Crystal record: Li3Hg2In3Te8 (P-4)

Li3Hg2In3Te8 was modelled from Ag3Hg2In3Te8 (P-4) by replacing Ag by Li.

How was it computed?
Our DFT code relaxed the cell in r2SCAN, with our DFT code's soft PAW datasets, plane waves to 500 eV, Gaussian smearing of 0.02 eV. A copy was also relaxed with the hybrid HSE06 (our DFT code) and PBEsol (our DFT code).

Computing times, on virtual CPUs of a shared AMD EPYC server
Method | k-points | One run
r2SCAN (our DFT code) | 4×4×2 | 1.8 min on 1 CPU
PBEsol (our DFT code) | 4×4×2 | 58 s on 1 CPU
SCAN+rVV10 (VASP) | 4×4×2 | not given
r2SCAN+rVV10+SOC (our DFT code) | 4×4×2 | 71 s on 6 CPUs
PBE0 (VASP) | 2×2×1 | not given
HSE06 (our DFT code) | 3×3×2 | 69 s on 4 CPUs
One run is the wall time to compute the 16-atom cell from scratch, at fixed geometry with those k-points, plus any analysis of its bands, orbitals and charges, which differs between methods. Semilocal runs correct the energies, forces and stresses of HSE06 (our DFT code) for a coarse k-mesh, and a single run's time leaves them out.

Spin-orbit coupling is left out of the properties listed below, though the crystal holds Hg and Te. The HSE06 k-mesh is coarse, which can put its gap about 0.1 eV off.

Where are the atoms?
The crystal is tetragonal, P-4 (No. 81), with a = 6.511 Å, c = 12.770 Å. Its sites are Li 1a (0, 0, 0), 2g (0, 1/2, 0.2445); In 1c (1/2, 1/2, 0), 2g (1/2, 0, 0.2483); Te 4h (0.245, 0.248, 0.1231), 4h (0.254, 0.244, 0.6307); Hg 1b (0, 0, 1/2), 1d (1/2, 1/2, 1/2).

What does the calculation predict?
Property | r2SCAN | HSE06 | PBEsol
Band gap (eV) | 1.21 | 1.59 | 0.85
Formation energy (eV/atom) | −0.635 | −0.645 | −0.468
Volume per atom (Å³) | 33.84 | 33.66 | 32.85
Bulk modulus (GPa) | n/a | n/a | 29
Harmonic-mean electron mass (m_e) | 0.145 | 0.149 | 0.109
Harmonic-mean hole mass (m_e) | 0.31 | 0.31 | 0.25

In r2SCAN the gap is direct; the valence edge is mainly Te p. PBE0 typically makes a semiconductor's gap 0.5 eV too wide. The hybrid PBE0 in the program VASP disagrees on the band gap, giving 2.20 eV.

What is known of its stability?
At 0 K, r2SCAN finds no imaginary vibration at the zone centre, though PBEsol finds a vibration that is very soft or unstable.